Relaxed structures: MgTlF3

In MgTlF3, a fraction x of the Mg atoms was replaced by Zn. Every composition used one cell of 10 atoms with 2 of these sites, and the atoms and the lattice relaxed.

MgZnTl2F6 (Fm-3m), relaxed in LDA (GPAW):
{"group": "Fm-3m", "cell": {"a": 8.034}, "sites": [["F", "24e", 0, 0, 0.2518], ["Mg", "4b", 0, 0, 0.5], ["Tl", "8c", 0.25, 0.25, 0.25], ["Zn", "4a", 0, 0, 0]]}
